Relaxed structures: TiPtGe

In TiPtGe, every Ge atom was replaced by Si or Sn. Each began in the structure of TiPtGe, and the atoms and the lattice relaxed within its symmetry.

TiPtGe (F-43m), relaxed in LAK (VASP):
{"group": "F-43m", "cell": {"a": 6.0}, "sites": [["Ge", "4b", 0, 0, 0.5], ["Pt", "4c", 0.25, 0.25, 0.25], ["Ti", "4a", 0, 0, 0]]}

TiPtSi (F-43m), relaxed in PBEsol (VASP):
{"group": "F-43m", "cell": {"a": 5.84}, "sites": [["Pt", "4c", 0.25, 0.25, 0.25], ["Si", "4b", 0, 0, 0.5], ["Ti", "4a", 0, 0, 0]]}

TiPtSi (F-43m), relaxed in LAK (VASP):
{"group": "F-43m", "cell": {"a": 5.904}, "sites": [["Pt", "4c", 0.25, 0.25, 0.25], ["Si", "4b", 0, 0, 0.5], ["Ti", "4a", 0, 0, 0]]}

TiPtSn (F-43m), relaxed in PBEsol (VASP):
{"group": "F-43m", "cell": {"a": 6.155}, "sites": [["Pt", "4c", 0.25, 0.25, 0.25], ["Sn", "4b", 0, 0, 0.5], ["Ti", "4a", 0, 0, 0]]}

TiPtSn (F-43m), relaxed in LAK (VASP):
{"group": "F-43m", "cell": {"a": 6.256}, "sites": [["Pt", "4c", 0.25, 0.25, 0.25], ["Sn", "4b", 0, 0, 0.5], ["Ti", "4a", 0, 0, 0]]}

TiPtSn (F-43m), held on the lattice of TiPtGe, relaxed in PBEsol (VASP):
{"group": "F-43m", "cell": {"a": 5.918}, "sites": [["Pt", "4c", 0.25, 0.25, 0.25], ["Sn", "4b", 0, 0, 0.5], ["Ti", "4a", 0, 0, 0]]}

TiPtSn (F-43m), held on the lattice of TiPtGe, relaxed in LAK (VASP):
{"group": "F-43m", "cell": {"a": 6.0}, "sites": [["Pt", "4c", 0.25, 0.25, 0.25], ["Sn", "4b", 0, 0, 0.5], ["Ti", "4a", 0, 0, 0]]}
